Computed properties of CaMgCd2Al2 (P-3m1)

CaMgCd2Al2 was built from CaMgZn2Al2 (P-3m1) by replacing Zn by Cd.

Structure relaxed by r2SCAN in the program VASP. Relaxed separately: PBEsol (VASP) and the machine-learned potential SevenNet-0.

Computing times, on virtual CPUs of a shared Intel Xeon server
Method | k-points | One run
r2SCAN (VASP) | 10×10×6 | not given
r2SCAN (GPAW) | 10×10×6 | 3.7 min on 6 CPUs
PBEsol (VASP) | 10×10×6 | not given
TM (VASP) | 10×10×6 | not given
HSE06 (VASP) | 8×8×6 | not given
SevenNet-0 | n/a | under 1 s on 1 CPU
One run is the wall time to compute the 6-atom cell from scratch, at fixed geometry with those k-points, plus any analysis of its bands, orbitals and charges, which differs between methods. HSE06 (VASP) takes its exact exchange from every second k-point along each axis.

The density of states is a broadened average over interpolated bands, and can be 20% or more from the value at the Fermi level itself.

data_CaMgCd2Al2
_symmetry_space_group_name_H-M 'P-3m1'
_symmetry_Int_Tables_number 164
_cell_length_a 4.652
_cell_length_b 4.652
_cell_length_c 7.161
_cell_angle_alpha 90
_cell_angle_beta 90
_cell_angle_gamma 120
loop_
_atom_site_label
_atom_site_fract_x
_atom_site_fract_y
_atom_site_fract_z
Mg1 0 0 0.5
Al1 0.6667 0.3333 0.2731
Ca1 0 0 0
Cd1 0.3333 0.6667 0.281

At 0 K, SevenNet-0 finds a vibration that is very soft or unstable.

Property | r2SCAN | PBEsol | SevenNet-0
Formation energy (eV/atom) | −0.151 | −0.153 | −0.175
Volume per atom (Å³) | 22.36 | 21.66 | 22.40
Bulk modulus (GPa) | n/a | n/a | 47
Density of states at E_F (states/eV per atom) | 0.35 | 0.41 | n/a

It has no band gap in r2SCAN. It has none in HSE06 either.